Crystal record: Zr3HfTi4Si8 (Pmm2)

Zr3HfTi4Si8 was modelled from Zr3NbTi4Si8 (Pmm2; itself made from TiSi by substitution) by replacing Nb by Hf.

We optimised the atoms and lattice with plane-wave PBE in VASP, keeping the symmetry. We then ran r2SCAN (VASP) on the result. For comparison we relaxed it with the machine-learned potential MACE-MPA-0.

Computing times, on virtual CPUs of a shared server
Method | k-points | One run
PBE (VASP) | 8×4×3 | 5.4 min on 2 CPUs
r2SCAN (VASP) | 8×4×3 | 4.3 min on 8 CPUs
MACE-MPA-0 | n/a | under 1 s on 1 CPU
One run is the wall time to compute the 16-atom cell from scratch, at fixed geometry with those k-points, plus any analysis of its bands, orbitals and charges, which differs between methods.

A machine-learned potential finds that this structure, once disturbed, distorts and gains at least 296 meV per atom. The density of states is a broadened average over interpolated bands, and can be 20% or more from the value at the Fermi level itself.

data_Zr3HfTi4Si8
_symmetry_space_group_name_H-M 'Pmm2'
_symmetry_Int_Tables_number 25
_cell_length_a 3.774
_cell_length_b 7.573
_cell_length_c 9.231
_cell_angle_alpha 90
_cell_angle_beta 90
_cell_angle_gamma 90
loop_
_atom_site_label
_atom_site_fract_x
_atom_site_fract_y
_atom_site_fract_z
Si1 0 0.2638 0.2546
Si2 0.5 0.2609 0.0134
Si3 0 0.2554 0.7843
Si4 0.5 0.2523 0.5543
Ti1 0 0.5 0.0029
Ti2 0.5 0.5 0.2444
Ti3 0.5 0.5 0.7656
Ti4 0.5 0 0.7934
Zr1 0.5 0 0.2961
Zr2 0 0 0.0339
Zr3 0 0 0.5537
Hf1 0 0.5 0.503

Formation energy (eV/atom): PBE gives −0.507, MACE-MPA-0 gives −0.528
Volume per atom (Å³): PBE gives 16.49, MACE-MPA-0 gives 16.40
Density of states within 0.4 eV of E_F (states/eV per atom): PBE gives 0.57, r2SCAN gives 0.51

It has no band gap in PBE, and the states at the Fermi level are mainly Ti d and Zr d.

At 0 K, MACE-MPA-0 finds it unstable, with imaginary vibration at the zone centre (down to 49i cm⁻¹).